Relaxed structures: CaS

Hydrostatic pressure was applied to CaS. The atoms and the lattice relaxed at each pressure.

CaS (Fm-3m), at 0.5 GPa, relaxed in r2SCAN (VASP):
{"group": "Fm-3m", "cell": {"a": 5.689}, "sites": [["Ca", "4a", 0, 0, 0], ["S", "4b", 0, 0, 0.5]]}

CaS (Fm-3m), at 0.5 GPa, relaxed in PBEsol (ABINIT):
{"group": "Fm-3m", "cell": {"a": 5.616}, "sites": [["Ca", "4a", 0, 0, 0], ["S", "4b", 0, 0, 0.5]]}

CaS (Fm-3m), at 1 GPa, relaxed in r2SCAN (VASP):
{"group": "Fm-3m", "cell": {"a": 5.674}, "sites": [["Ca", "4a", 0, 0, 0], ["S", "4b", 0, 0, 0.5]]}

CaS (Fm-3m), at 1.5 GPa, relaxed in PBEsol (ABINIT):
{"group": "Fm-3m", "cell": {"a": 5.588}, "sites": [["Ca", "4a", 0, 0, 0], ["S", "4b", 0, 0, 0.5]]}

CaS (Fm-3m), at 2 GPa, relaxed in r2SCAN (VASP):
{"group": "Fm-3m", "cell": {"a": 5.646}, "sites": [["Ca", "4a", 0, 0, 0], ["S", "4b", 0, 0, 0.5]]}
